Relaxed structures: Al5Ge

In Al5Ge, every Ge atom was replaced by Si, Ga or Sn. Each began in the structure of Al5Ge, and the atoms and the lattice relaxed within its symmetry.

Al5Ge (Cmmm), relaxed in PBEsol (our DFT code):
{"group": "Cmmm", "cell": {"a": 4.13, "b": 12.213, "c": 3.922}, "sites": [["Al", "2a", 0, 0, 0], ["Al", "4i", 0, 0.3318, 0], ["Al", "4j", 0, 0.1695, 0.5], ["Ge", "2c", 0, 0.5, 0.5]]}

Al5Ge (Cmmm), relaxed in SG4 (VASP):
{"group": "Cmmm", "cell": {"a": 4.123, "b": 12.194, "c": 3.917}, "sites": [["Al", "2a", 0, 0, 0], ["Al", "4i", 0, 0.332, 0], ["Al", "4j", 0, 0.1694, 0.5], ["Ge", "2c", 0, 0.5, 0.5]]}

Al5Ge (Cmmm), relaxed in r2SCAN+D3(BJ) (VASP):
{"group": "Cmmm", "cell": {"a": 4.072, "b": 12.064, "c": 3.883}, "sites": [["Al", "2a", 0, 0, 0], ["Al", "4i", 0, 0.3314, 0], ["Al", "4j", 0, 0.1698, 0.5], ["Ge", "2c", 0, 0.5, 0.5]]}

Al5Si (Cmmm), relaxed in r2SCAN (our DFT code):
{"group": "Cmmm", "cell": {"a": 4.051, "b": 11.93, "c": 3.855}, "sites": [["Al", "2a", 0, 0, 0], ["Al", "4i", 0, 0.3349, 0], ["Al", "4j", 0, 0.1671, 0.5], ["Si", "2c", 0, 0.5, 0.5]]}

Al5Si (Cmmm), relaxed in PBEsol (our DFT code):
{"group": "Cmmm", "cell": {"a": 4.073, "b": 11.975, "c": 3.878}, "sites": [["Al", "2a", 0, 0, 0], ["Al", "4i", 0, 0.3353, 0], ["Al", "4j", 0, 0.1669, 0.5], ["Si", "2c", 0, 0.5, 0.5]]}

Al5Si (Cmmm), relaxed in SG4 (VASP):
{"group": "Cmmm", "cell": {"a": 4.067, "b": 11.956, "c": 3.874}, "sites": [["Al", "2a", 0, 0, 0], ["Al", "4i", 0, 0.3354, 0], ["Al", "4j", 0, 0.1667, 0.5], ["Si", "2c", 0, 0.5, 0.5]]}

Al5Si (Cmmm), relaxed in r2SCAN+D3(BJ) (VASP):
{"group": "Cmmm", "cell": {"a": 4.02, "b": 11.845, "c": 3.823}, "sites": [["Al", "2a", 0, 0, 0], ["Al", "4i", 0, 0.3348, 0], ["Al", "4j", 0, 0.1671, 0.5], ["Si", "2c", 0, 0.5, 0.5]]}

Al5Ga (Cmmm), relaxed in SG4 (VASP):
{"group": "Cmmm", "cell": {"a": 4.095, "b": 12.09, "c": 3.944}, "sites": [["Al", "2a", 0, 0, 0], ["Al", "4i", 0, 0.3328, 0], ["Al", "4j", 0, 0.1679, 0.5], ["Ga", "2c", 0, 0.5, 0.5]]}

Al5Ga (Cmmm), relaxed in r2SCAN+D3(BJ) (VASP):
{"group": "Cmmm", "cell": {"a": 4.034, "b": 11.971, "c": 3.904}, "sites": [["Al", "2a", 0, 0, 0], ["Al", "4i", 0, 0.3324, 0], ["Al", "4j", 0, 0.1681, 0.5], ["Ga", "2c", 0, 0.5, 0.5]]}

Al5Sn (Cmmm), relaxed in PBEsol (our DFT code):
{"group": "Cmmm", "cell": {"a": 4.251, "b": 12.699, "c": 4.009}, "sites": [["Al", "2a", 0, 0, 0], ["Al", "4i", 0, 0.3249, 0], ["Al", "4j", 0, 0.1731, 0.5], ["Sn", "2c", 0, 0.5, 0.5]]}

Al5Sn (Cmmm), relaxed in SG4 (VASP):
{"group": "Cmmm", "cell": {"a": 4.246, "b": 12.65, "c": 4.006}, "sites": [["Al", "2a", 0, 0, 0], ["Al", "4i", 0, 0.3252, 0], ["Al", "4j", 0, 0.1729, 0.5], ["Sn", "2c", 0, 0.5, 0.5]]}

Al5Sn (Cmmm), relaxed in r2SCAN+D3(BJ) (VASP):
{"group": "Cmmm", "cell": {"a": 4.154, "b": 12.593, "c": 3.99}, "sites": [["Al", "2a", 0, 0, 0], ["Al", "4i", 0, 0.325, 0], ["Al", "4j", 0, 0.1741, 0.5], ["Sn", "2c", 0, 0.5, 0.5]]}

Al5Sn (Cmmm), held on the lattice of Al5Ge, relaxed in r2SCAN (our DFT code):
{"group": "Cmmm", "cell": {"a": 4.099, "b": 12.166, "c": 3.914}, "sites": [["Al", "2a", 0, 0, 0], ["Al", "4i", 0, 0.3254, 0], ["Al", "4j", 0, 0.1734, 0.5], ["Sn", "2c", 0, 0.5, 0.5]]}

Al5Sn (Cmmm), held on the lattice of Al5Ge, relaxed in PBEsol (our DFT code):
{"group": "Cmmm", "cell": {"a": 4.13, "b": 12.212, "c": 3.922}, "sites": [["Al", "2a", 0, 0, 0], ["Al", "4i", 0, 0.3255, 0], ["Al", "4j", 0, 0.173, 0.5], ["Sn", "2c", 0, 0.5, 0.5]]}

Al5Sn (Cmmm), held on the lattice of Al5Ge, relaxed in SG4 (VASP):
{"group": "Cmmm", "cell": {"a": 4.123, "b": 12.192, "c": 3.918}, "sites": [["Al", "2a", 0, 0, 0], ["Al", "4i", 0, 0.3257, 0], ["Al", "4j", 0, 0.1728, 0.5], ["Sn", "2c", 0, 0.5, 0.5]]}

Al5Sn (Cmmm), held on the lattice of Al5Ge, relaxed in r2SCAN+D3(BJ) (VASP):
{"group": "Cmmm", "cell": {"a": 4.07, "b": 12.068, "c": 3.883}, "sites": [["Al", "2a", 0, 0, 0], ["Al", "4i", 0, 0.3255, 0], ["Al", "4j", 0, 0.1733, 0.5], ["Sn", "2c", 0, 0.5, 0.5]]}
